Crystal record: SnZn5Se3TeS2 (Cm)

This crystal was modelled from SnGe5Se3Te3 (Cm; itself made from Ge2SeTe by substitution) by replacing 66.7% of the Te by S in an ordered pattern, then replacing Ge by Zn.

PBEsol: plane-wave DFT (GPAW), gave the structure

Computing times, on virtual CPUs of a shared Intel Xeon server
Method | k-points | One run
PBEsol (GPAW) | 8×8×3 | 10 min on 8 CPUs
r2SCAN (VASP) | 8×8×3 | not given
One run is the wall time to compute the 12-atom cell from scratch, at fixed geometry with those k-points, plus any analysis of its bands, orbitals and charges, which differs between methods.

A machine-learned potential finds that this structure, once disturbed, distorts and gains at least 178 meV per atom. The formation energy's elemental references include the S8 molecule. The density of states is a broadened average over interpolated bands, and can be 20% or more from the value at the Fermi level itself.

The crystal is monoclinic (Cm). Its primitive cell in POSCAR format:
SnZn5Se3TeS2
1.0
6.3379 -1.8239 -0.349
6.3379 1.8239 -0.349
-5.0956 0 10.8154
Zn Se Sn S Te
5 3 1 2 1
Direct
0.9792 0.9792 0.2
0.6584 0.6584 0.0644
0.6726 0.6726 0.5718
0.3503 0.3503 0.3952
0.344 0.344 0.8969
0.3311 0.3311 0.1822
0.0019 0.0019 0.5229
0.6913 0.6913 0.8742
0.9974 0.9974 0.7494
0.9988 0.9988 0.0136
0.311 0.311 0.6844
0.664 0.664 0.345

Property | PBEsol
Formation energy (eV/atom) | −0.409
Volume per atom (Å³) | 20.30
Density of states within 0.4 eV of E_F (states/eV per atom) | 0.17

It has no band gap in PBEsol. The machine-learned potential PET-MAD-S 1.6 has no result, as it relaxes the parent to another structure.